Relaxed structures: BaMnS2O8

One point defect at a time was put into BaMnS2O8: O vacancy (4-fold site); Mn interstitial; Cu interstitial. The perfect cell has 36 atoms. Its lattice was held, and the atoms relaxed.

BaMnS2O8 (R-3), spin-polarized, relaxed in HSE06:
{"group": "R-3", "cell": {"a": 4.966, "c": 22.561}, "sites": [["Ba", "3a", 0, 0, 0], ["Mn", "3b", 0, 0, 0.5], ["O", "6c", 0, 0, 0.3109], ["O", "18f", 0.0131, 0.2885, 0.2252], ["S", "6c", 0, 0, 0.2452]]}

A neutral O vacancy (4-fold site) in BaMnS2O8 (R-3), 36-atom cell, spin-polarized, relaxed in HSE06:
35
Lattice="-2.4832 1.4337 7.5204 7.4495 -4.301 0 7.4495 4.301 0" pbc="T T T"
Ba 5.049 -0.039 0.027
Ba 9.921 0.095 0.037
Ba 7.365 4.257 0.035
O 12.388 1.444 0.532
O 7.449 1.455 0.53
S 2.504 1.408 1.784
S 7.448 1.443 2.018
S 12.404 1.433 2.02
O 9.201 -1.677 2.295
O 6.363 -2.828 2.439
O 1.825 0.185 2.37
O 6.801 0.193 2.445
O 3.904 1.469 2.361
O 4.221 -1.682 2.481
O 11.75 0.194 2.465
O 8.847 1.503 2.469
O 6.693 2.62 2.474
Mn 7.546 -1.47 3.678
Mn 4.896 2.808 3.741
Mn 2.464 -1.343 3.763
O 5.761 -1.19 5.033
O 8.51 -0.07 5.048
O 5.623 1.242 5.111
O 10.544 1.248 5.143
O 0.651 1.258 5.063
O 3.222 3.121 5.117
O 6.046 4.24 5.088
O 3.6 -0.087 5.164
O 8.212 3.145 5.16
S -0.013 0.038 5.549
S 5.025 -0.032 5.545
S 9.89 -0.006 5.548
O 5.089 -0.07 7.033
O 9.83 -0.038 7.036
O -0.026 0.107 7.036

A neutral O vacancy (4-fold site) in BaMnS2O8 (R-3), 36-atom cell, spin-polarized, relaxed in PBEsol:
35
Lattice="-2.463 1.422 7.3676 7.389 -4.266 0 7.389 4.266 0" pbc="T T T"
Ba 5.004 -0.039 0.02
Ba 9.842 0.089 0.03
Ba 7.311 4.225 0.026
O 7.387 1.439 0.461
O 12.293 1.43 0.462
S 2.482 1.4 1.728
S 7.386 1.431 1.963
S 12.305 1.421 1.964
O 9.121 -1.634 2.26
O 1.787 0.164 2.318
O 3.9 1.448 2.315
O 6.34 -2.822 2.392
O 4.188 -1.635 2.425
O 6.716 0.176 2.398
O 11.626 0.178 2.413
O 8.802 1.473 2.418
O 6.639 2.631 2.422
Mn 7.486 -1.455 3.602
Mn 2.442 -1.332 3.677
Mn 4.856 2.783 3.662
O 5.717 -1.216 4.939
O 3.545 -0.073 5.049
O 8.407 -0.054 4.957
O 5.606 1.247 5.003
O 0.674 1.266 4.966
O 10.48 1.256 5.031
O 3.192 3.065 5.009
O 8.147 3.09 5.047
O 5.969 4.22 4.984
S -0.013 0.037 5.448
S 4.984 -0.033 5.444
S 9.809 -0.003 5.448
O 5.039 -0.064 6.947
O -0.022 0.099 6.949
O 9.759 -0.035 6.95

A neutral O vacancy (4-fold site) in BaMnS2O8 (R-3), 36-atom cell, spin-polarized, relaxed in r2SCAN:
35
Lattice="-2.4764 1.4297 7.3985 7.4292 -4.2892 0 7.4292 4.2892 0" pbc="T T T"
Ba 5.022 -0.035 0.021
Ba 9.898 0.08 0.031
Ba 7.36 4.252 0.027
O 7.427 1.445 0.482
O 12.364 1.437 0.48
S 2.493 1.41 1.747
S 7.427 1.437 1.975
S 12.373 1.429 1.973
O 9.178 -1.656 2.278
O 1.803 0.18 2.327
O 3.903 1.455 2.327
O 6.358 -2.832 2.404
O 4.216 -1.659 2.432
O 6.763 0.19 2.411
O 11.702 0.191 2.422
O 8.833 1.483 2.428
O 6.681 2.629 2.432
Mn 7.518 -1.46 3.625
Mn 2.458 -1.347 3.692
Mn 4.887 2.805 3.679
O 5.741 -1.206 4.965
O 8.469 -0.055 4.986
O 5.626 1.241 5.023
O 0.666 1.259 4.991
O 10.528 1.251 5.045
O 3.203 3.099 5.026
O 6.018 4.24 5.004
O 3.579 -0.074 5.065
O 8.184 3.119 5.062
S -0.012 0.033 5.467
S 5.007 -0.03 5.464
S 9.865 -0.001 5.468
O 5.057 -0.06 6.958
O 9.823 -0.029 6.961
O -0.021 0.089 6.96

A neutral Mn interstitial in BaMnS2O8 (R-3), 36-atom cell, spin-polarized, relaxed in HSE06:
37
Lattice="-2.4832 1.4337 7.5204 7.4495 -4.301 0 7.4495 4.301 0" pbc="T T T"
Ba 0.044 0.074 0.241
O 5.061 -2.842 0.376
O 7.493 1.489 0.434
O 2.511 1.252 0.667
S 12.31 1.462 1.826
S 7.449 1.5 1.895
S 2.544 1.432 2.138
O 4.026 -1.683 2.176
O 11.672 0.207 2.27
O 6.74 2.73 2.317
O 6.209 -2.751 2.448
O 9.273 -1.62 2.433
O 6.775 0.297 2.383
O 3.953 1.511 2.54
O 8.825 1.511 2.463
O 1.868 0.283 2.748
Mn 5.093 2.965 3.679
Mn 8.597 -0.14 3.791
Mn 2.863 -1.245 3.94
Mn 6.722 -2.173 4.41
O 5.104 -0.84 4.431
O 6.378 4.249 4.854
O 5.643 1.423 5.132
O 8.397 2.874 5.068
O 3.647 3.323 5.129
O 7.664 -0.73 5.327
O 3.414 0.46 5.313
O 11.259 1.469 5.271
S 4.863 0.216 5.423
S 10.342 0.278 5.445
O 0.939 0.982 5.414
S 7.655 4.033 5.604
O 5.161 -0.21 6.802
O 10.07 0.168 6.925
O 7.364 3.834 7.016
Ba 7.528 1.054 7.227
Ba 2.488 1.674 7.491

A neutral Mn interstitial in BaMnS2O8 (R-3), 36-atom cell, spin-polarized, relaxed in PBEsol:
37
Lattice="-2.463 1.422 7.3676 7.389 -4.266 0 7.389 4.266 0" pbc="T T T"
Ba 0.094 0.051 0.177
O 5.03 -2.851 0.289
O 7.462 1.483 0.367
O 2.503 1.272 0.599
S 12.231 1.432 1.751
S 7.399 1.488 1.845
O 4.014 -1.655 2.105
S 2.528 1.409 2.09
O 11.572 0.176 2.219
O 6.692 0.281 2.32
O 6.705 2.741 2.278
O 6.214 -2.757 2.365
O 9.182 -1.602 2.411
O 8.793 1.465 2.423
O 3.95 1.478 2.504
O 1.842 0.226 2.662
Mn 5.051 2.958 3.606
Mn 8.516 -0.151 3.75
Mn 2.833 -1.269 3.853
Mn 6.676 -2.148 4.283
O 5.069 -0.863 4.331
O 6.256 4.247 4.838
O 5.614 1.433 5.024
O 8.297 2.842 4.98
O 3.606 3.251 5.041
O 11.115 1.463 5.143
O 7.557 -0.707 5.25
O 3.359 0.448 5.183
O 0.946 1.025 5.219
S 4.822 0.216 5.323
S 10.204 0.246 5.35
S 7.598 4.044 5.515
O 5.102 -0.187 6.726
O 9.957 0.143 6.85
O 7.389 3.917 6.967
Ba 7.447 1.102 7.14
Ba 2.467 1.636 7.364

A neutral Mn interstitial in BaMnS2O8 (R-3), 36-atom cell, spin-polarized, relaxed in r2SCAN:
37
Lattice="-2.4764 1.4297 7.3985 7.4292 -4.2892 0 7.4292 4.2892 0" pbc="T T T"
Ba 0.114 0.063 0.18
O 5.053 -2.865 0.301
O 7.522 1.484 0.385
O 2.514 1.313 0.631
S 12.298 1.439 1.756
S 7.453 1.498 1.853
O 4.051 -1.677 2.114
S 2.537 1.419 2.115
O 11.639 0.19 2.221
O 6.764 0.29 2.334
O 6.743 2.733 2.279
O 6.23 -2.779 2.372
O 8.837 1.494 2.434
O 9.227 -1.639 2.469
O 3.951 1.485 2.528
O 1.864 0.222 2.653
Mn 5.072 2.972 3.62
Mn 8.539 -0.138 3.782
Mn 2.842 -1.282 3.859
Mn 6.703 -2.163 4.307
O 5.096 -0.857 4.361
O 6.292 4.246 4.871
O 5.625 1.428 5.035
O 8.325 2.852 5.002
O 3.6 3.287 5.053
O 3.382 0.449 5.191
O 0.944 0.996 5.19
O 11.194 1.458 5.156
O 7.605 -0.742 5.303
S 4.837 0.219 5.337
S 10.274 0.263 5.383
S 7.638 4.059 5.521
O 5.107 -0.171 6.737
O 10.044 0.163 6.876
O 7.455 3.965 6.972
Ba 7.485 1.113 7.179
Ba 2.464 1.652 7.37

A neutral Cu interstitial in BaMnS2O8 (R-3), 36-atom cell, spin-polarized, relaxed in HSE06:
37
Lattice="-2.4832 1.4337 7.5204 7.4495 -4.301 0 7.4495 4.301 0" pbc="T T T"
Ba 7.479 -4.266 0.021
Ba 5.039 -0.074 0.002
O 2.66 1.157 0.347
O 4.993 -2.756 0.52
O 7.433 1.458 0.543
S 2.478 1.284 1.8
S 5.015 -2.791 1.999
O 8.986 -1.894 1.987
S 7.39 1.473 2.021
O 1.848 0.059 2.323
O 11.831 0.227 2.41
O 3.785 1.5 2.43
O 6.398 -2.743 2.453
O 4.215 -1.663 2.494
O 6.811 0.204 2.479
O 8.809 1.578 2.484
O 6.621 2.627 2.47
Cu 9.905 -0.11 3.056
Mn 2.495 -1.383 3.811
Mn 7.682 -1.356 3.775
Mn 4.757 2.883 3.815
O 5.755 -1.152 4.992
O 0.683 1.212 5.009
O 5.593 1.275 5.039
O 8.165 3.096 5.006
O 6.036 4.272 4.984
O 3.58 -0.063 5.088
O 10.556 1.244 5.287
S 7.427 4.3 5.448
O 8.521 -0.094 5.459
S 5.003 -0.001 5.485
O 3.281 3.138 5.548
S 9.934 0.038 5.876
O 7.412 4.267 6.929
O 5.044 -0.013 6.969
O 9.934 0.181 7.339
Ba 7.381 1.523 7.361

A neutral Cu interstitial in BaMnS2O8 (R-3), 36-atom cell, spin-polarized, relaxed in PBEsol:
37
Lattice="-2.463 1.422 7.3676 7.389 -4.266 0 7.389 4.266 0" pbc="T T T"
Ba 7.425 -4.238 0.013
Ba 4.978 -0.077 0.011
O 2.601 1.211 0.297
O 4.945 -2.763 0.43
O 7.37 1.444 0.469
S 2.467 1.285 1.774
S 4.981 -2.78 1.922
O 8.945 -1.816 2.029
S 7.321 1.456 1.962
O 1.813 0.05 2.281
O 6.38 -2.745 2.375
O 4.185 -1.625 2.417
O 6.719 0.178 2.42
O 11.707 0.201 2.351
O 3.807 1.461 2.382
O 8.769 1.516 2.43
O 6.583 2.638 2.423
Cu 9.825 -0.132 2.99
Mn 2.491 -1.41 3.735
Mn 7.615 -1.317 3.714
Mn 4.67 2.876 3.749
O 5.705 -1.179 4.908
O 0.714 1.232 4.905
O 5.569 1.277 4.94
O 8.106 3.053 4.905
O 5.965 4.267 4.896
O 3.518 -0.053 4.985
O 10.511 1.256 5.2
O 8.429 -0.067 5.304
S -0.014 0.014 5.35
S 4.955 -0.002 5.395
O 3.255 3.076 5.41
S 9.854 0.032 5.756
O 7.372 4.252 6.849
O 4.988 -0.008 6.894
O 9.832 0.136 7.233
Ba 7.314 1.522 7.208

A neutral Cu interstitial in BaMnS2O8 (R-3), 36-atom cell, spin-polarized, relaxed in r2SCAN:
37
Lattice="-2.4764 1.4297 7.3985 7.4292 -4.2892 0 7.4292 4.2892 0" pbc="T T T"
Ba 7.463 -4.257 0.001
Ba 5.018 -0.075 0.018
O 2.629 1.194 0.286
O 4.981 -2.773 0.461
O 7.418 1.464 0.503
S 2.471 1.28 1.751
S 5.007 -2.789 1.946
O 8.965 -1.876 1.978
S 7.365 1.47 1.987
O 1.839 0.043 2.261
O 6.394 -2.75 2.404
O 4.21 -1.643 2.432
O 6.769 0.195 2.435
O 11.778 0.225 2.373
O 3.795 1.475 2.37
O 6.616 2.638 2.446
O 8.798 1.537 2.46
Cu 9.877 -0.138 3.017
Mn 2.495 -1.389 3.75
Mn 7.669 -1.341 3.719
Mn 4.704 2.882 3.756
O 5.732 -1.166 4.917
O 0.707 1.216 4.922
O 8.143 3.077 4.926
O 6.012 4.28 4.917
O 3.558 -0.045 4.997
O 5.595 1.276 4.951
O 10.533 1.255 5.215
O 8.488 -0.089 5.358
S 4.988 0.003 5.404
S 7.415 4.295 5.371
O 3.283 3.124 5.461
S 9.904 0.037 5.794
O 5.021 -0.004 6.894
O 7.412 4.27 6.86
O 9.893 0.16 7.263
Ba 7.358 1.526 7.262
